Relaxed structures: Ti4Pd5Zn

In Ti4Pd5Zn, one Pd atom in 20 (site 3 of 3) was replaced by Li, Ni or Au. All runs used one cell of 40 atoms, in which the atoms and the lattice relaxed.

Ti4Pd5Zn (P4/mmm), relaxed in r2SCAN:
{"group": "P4/mmm", "cell": {"a": 2.825, "c": 18.832}, "sites": [["Pd", "1c", 0.5, 0.5, 0], ["Pd", "2h", 0.5, 0.5, 0.2042], ["Pd", "2h", 0.5, 0.5, 0.407], ["Ti", "2g", 0, 0, 0.1022], ["Ti", "2g", 0, 0, 0.3062], ["Zn", "1b", 0, 0, 0.5]]}

Ti4Pd5Zn (P4/mmm), relaxed in PBEsol:
{"group": "P4/mmm", "cell": {"a": 2.796, "c": 18.814}, "sites": [["Pd", "1c", 0.5, 0.5, 0], ["Pd", "2h", 0.5, 0.5, 0.2039], ["Pd", "2h", 0.5, 0.5, 0.4065], ["Ti", "2g", 0, 0, 0.102], ["Ti", "2g", 0, 0, 0.3058], ["Zn", "1b", 0, 0, 0.5]]}

Li substituting for Pd (site 3 of 3) in Ti4Pd5Zn (P4/mmm), 1 in 20, relaxed in r2SCAN:
{"group": "I4mm", "cell": {"a": 5.636, "c": 37.854}, "sites": [["Li", "2a", 0, 0, 0.4574], ["Pd", "2a", 0, 0, 0.0476], ["Pd", "2a", 0, 0, 0.1478], ["Pd", "2a", 0, 0, 0.2498], ["Pd", "2a", 0, 0, 0.3529], ["Pd", "2a", 0, 0, 0.5456], ["Pd", "2a", 0, 0, 0.6477], ["Pd", "2a", 0, 0, 0.7498], ["Pd", "2a", 0, 0, 0.8514], ["Pd", "2a", 0, 0, 0.9531], ["Pd", "4b", 0, 0.5, 0.0467], ["Pd", "4b", 0, 0.5, 0.1481], ["Pd", "4b", 0, 0.5, 0.2499], ["Pd", "4b", 0, 0.5, 0.3513], ["Pd", "4b", 0, 0.5, 0.4535], ["Ti", "8c", 0.2479, 0.2479, 0.9024], ["Ti", "8c", 0.2493, 0.2493, 0.597], ["Ti", "8c", 0.2496, 0.2496, 0.3008], ["Ti", "8c", 0.2499, 0.2499, 0.6988], ["Zn", "8c", 0.2467, 0.2467, 0.0004]]}

Li substituting for Pd (site 3 of 3) in Ti4Pd5Zn (P4/mmm), 1 in 20, relaxed in PBEsol:
{"group": "I4mm", "cell": {"a": 5.577, "c": 37.798}, "sites": [["Li", "2a", 0, 0, 0.4572], ["Pd", "2a", 0, 0, 0.0478], ["Pd", "2a", 0, 0, 0.148], ["Pd", "2a", 0, 0, 0.2498], ["Pd", "2a", 0, 0, 0.3523], ["Pd", "2a", 0, 0, 0.546], ["Pd", "2a", 0, 0, 0.648], ["Pd", "2a", 0, 0, 0.7498], ["Pd", "2a", 0, 0, 0.8514], ["Pd", "2a", 0, 0, 0.9528], ["Pd", "4b", 0, 0.5, 0.0469], ["Pd", "4b", 0, 0.5, 0.1481], ["Pd", "4b", 0, 0.5, 0.2498], ["Pd", "4b", 0, 0.5, 0.3513], ["Pd", "4b", 0, 0.5, 0.4532], ["Ti", "8c", 0.2482, 0.2482, 0.9022], ["Ti", "8c", 0.2492, 0.2492, 0.5972], ["Ti", "8c", 0.2497, 0.2497, 0.3007], ["Ti", "8c", 0.25, 0.25, 0.6989], ["Zn", "8c", 0.2469, 0.2469, 0.0004]]}

Ni substituting for Pd (site 3 of 3) in Ti4Pd5Zn (P4/mmm), 1 in 20, spin-polarized, relaxed in r2SCAN (doubtful: the cells may be in different spin or electronic states, so their differences needn't come from the stated change):
{"group": "I4mm", "cell": {"a": 5.667, "c": 37.421}, "sites": [["Ni", "2a", 0, 0, 0.4521], ["Pd", "2a", 0, 0, 0.0447], ["Pd", "2a", 0, 0, 0.1477], ["Pd", "2a", 0, 0, 0.2503], ["Pd", "2a", 0, 0, 0.3523], ["Pd", "2a", 0, 0, 0.5461], ["Pd", "2a", 0, 0, 0.6475], ["Pd", "2a", 0, 0, 0.7503], ["Pd", "2a", 0, 0, 0.8534], ["Pd", "2a", 0, 0, 0.9543], ["Pd", "4b", 0, 0.5, 0.0454], ["Pd", "4b", 0, 0.5, 0.1476], ["Pd", "4b", 0, 0.5, 0.2503], ["Pd", "4b", 0, 0.5, 0.3531], ["Pd", "4b", 0, 0.5, 0.4542], ["Ti", "8c", 0.2461, 0.2461, 0.4046], ["Ti", "8c", 0.2493, 0.2493, 0.096], ["Ti", "8c", 0.2494, 0.2494, 0.8018], ["Ti", "8c", 0.2498, 0.2498, 0.6988], ["Zn", "8c", 0.2438, 0.2438, 0.4989]]}

Ni substituting for Pd (site 3 of 3) in Ti4Pd5Zn (P4/mmm), 1 in 20, spin-polarized, relaxed in PBEsol:
{"group": "I4mm", "cell": {"a": 5.586, "c": 37.466}, "sites": [["Ni", "2a", 0, 0, 0.4513], ["Pd", "2a", 0, 0, 0.0453], ["Pd", "2a", 0, 0, 0.1478], ["Pd", "2a", 0, 0, 0.2503], ["Pd", "2a", 0, 0, 0.3522], ["Pd", "2a", 0, 0, 0.5468], ["Pd", "2a", 0, 0, 0.6477], ["Pd", "2a", 0, 0, 0.7503], ["Pd", "2a", 0, 0, 0.853], ["Pd", "2a", 0, 0, 0.9538], ["Pd", "4b", 0, 0.5, 0.046], ["Pd", "4b", 0, 0.5, 0.1478], ["Pd", "4b", 0, 0.5, 0.2503], ["Pd", "4b", 0, 0.5, 0.3528], ["Pd", "4b", 0, 0.5, 0.4536], ["Ti", "8c", 0.2469, 0.2469, 0.4041], ["Ti", "8c", 0.2493, 0.2493, 0.0966], ["Ti", "8c", 0.2497, 0.2497, 0.8016], ["Ti", "8c", 0.2499, 0.2499, 0.699], ["Zn", "8c", 0.244, 0.244, 0.499]]}

Au substituting for Pd (site 3 of 3) in Ti4Pd5Zn (P4/mmm), 1 in 20, relaxed in r2SCAN:
{"group": "I4mm", "cell": {"a": 5.653, "c": 37.798}, "sites": [["Au", "2a", 0, 0, 0.4533], ["Pd", "2a", 0, 0, 0.0476], ["Pd", "2a", 0, 0, 0.1482], ["Pd", "2a", 0, 0, 0.2498], ["Pd", "2a", 0, 0, 0.3516], ["Pd", "2a", 0, 0, 0.5469], ["Pd", "2a", 0, 0, 0.6482], ["Pd", "2a", 0, 0, 0.7498], ["Pd", "2a", 0, 0, 0.851], ["Pd", "2a", 0, 0, 0.953], ["Pd", "4b", 0, 0.5, 0.047], ["Pd", "4b", 0, 0.5, 0.1482], ["Pd", "4b", 0, 0.5, 0.2498], ["Pd", "4b", 0, 0.5, 0.3515], ["Pd", "4b", 0, 0.5, 0.4538], ["Ti", "8c", 0.2483, 0.2483, 0.9021], ["Ti", "8c", 0.2498, 0.2498, 0.3007], ["Ti", "8c", 0.2499, 0.2499, 0.5974], ["Ti", "8c", 0.2499, 0.2499, 0.6989], ["Zn", "8c", 0.2463, 0.2463, 0.0009]]}

Au substituting for Pd (site 3 of 3) in Ti4Pd5Zn (P4/mmm), 1 in 20, relaxed in PBEsol:
{"group": "I4mm", "cell": {"a": 5.59, "c": 37.794}, "sites": [["Au", "2a", 0, 0, 0.4531], ["Pd", "2a", 0, 0, 0.0479], ["Pd", "2a", 0, 0, 0.1483], ["Pd", "2a", 0, 0, 0.2498], ["Pd", "2a", 0, 0, 0.3515], ["Pd", "2a", 0, 0, 0.5471], ["Pd", "2a", 0, 0, 0.6483], ["Pd", "2a", 0, 0, 0.7498], ["Pd", "2a", 0, 0, 0.851], ["Pd", "2a", 0, 0, 0.9527], ["Pd", "4b", 0, 0.5, 0.0473], ["Pd", "4b", 0, 0.5, 0.1483], ["Pd", "4b", 0, 0.5, 0.2498], ["Pd", "4b", 0, 0.5, 0.3513], ["Pd", "4b", 0, 0.5, 0.4534], ["Ti", "8c", 0.2484, 0.2484, 0.9019], ["Ti", "8c", 0.2497, 0.2497, 0.5976], ["Ti", "8c", 0.2497, 0.2497, 0.3006], ["Ti", "8c", 0.2499, 0.2499, 0.699], ["Zn", "8c", 0.2463, 0.2463, 0.0009]]}
